Crystal record: PbGe4C (P3m1)

PbGe4C was built from SnGe4C (P3m1; itself made from Ge by substitution) by replacing Sn by Pb.

Our DFT code relaxed the cell in r2SCAN, with our DFT code's soft PAW datasets, plane waves to 500 eV, Gaussian smearing of 0.1 eV. A copy was also relaxed with the hybrid HSE06 (our DFT code) and PBEsol (our DFT code).

Computing times, on virtual CPUs of a shared AMD EPYC server
Method | k-points | One run
r2SCAN (our DFT code) | 11×11×4 | 55 s on 1 CPU
PBEsol (our DFT code) | 11×11×4 | 51 s on 1 CPU
SCAN (VASP) | 11×11×4 | not given
HSE06 (our DFT code) | 9×9×3 | 48 s on 4 CPUs
HSEsol (our DFT code) | 9×9×3 | 45 s on 4 CPUs
One run is the wall time to compute the 6-atom cell from scratch, at fixed geometry with those k-points, plus any analysis of its bands, orbitals and charges, which differs between methods.

The cell's proportions changed by 51% as it relaxed. A machine-learned potential finds that this structure, once disturbed, distorts and gains at least 92 meV per atom. The formation energy's elemental references include diamond-cubic C. HSE06 tends to make a metal's bands too wide and its moments too large, so a GGA is often nearer to measurement. The density of states is a broadened average over interpolated bands, and can be 20% or more from the value at the Fermi level itself.

The crystal is trigonal (P3m1). Its primitive cell in POSCAR format:
PbGe4C
1.0
3.3744 0 0
-1.6872 2.9223 0
0 0 12.731
C Ge Pb
1 4 1
Direct
0.3333 0.6667 0.3686
0.6667 0.3333 0.8258
0.6667 0.3333 0.631
0.3333 0.6667 0.5211
0 0 0.3133
0 0 0.0902

Property | r2SCAN | HSE06 | PBEsol
Formation energy (eV/atom) | 0.520 | 0.543 | 0.460
Volume per atom (Å³) | 20.92 | 20.41 | 19.69
Bulk modulus (GPa) | n/a | 49 | n/a
Density of states at E_F (states/eV per atom) | 0.24 | 0.21 | 0.32
Highest phonon at Γ (cm⁻¹) | 657 | 668 | 610

It has no band gap in r2SCAN, and the states at the Fermi level are mainly Ge p. It has none in HSE06 or HSEsol either. GAM in the program VASP disagrees on the volume per atom, giving 22.94 Å³.

At 0 K, r2SCAN finds no imaginary vibration at the zone centre, though the machine-learned potential PET-MAD-S 1.6 finds it unstable, with imaginary vibration in a supercell of 24 atoms (down to 130i cm⁻¹). In r2SCAN it is unstable against its elements.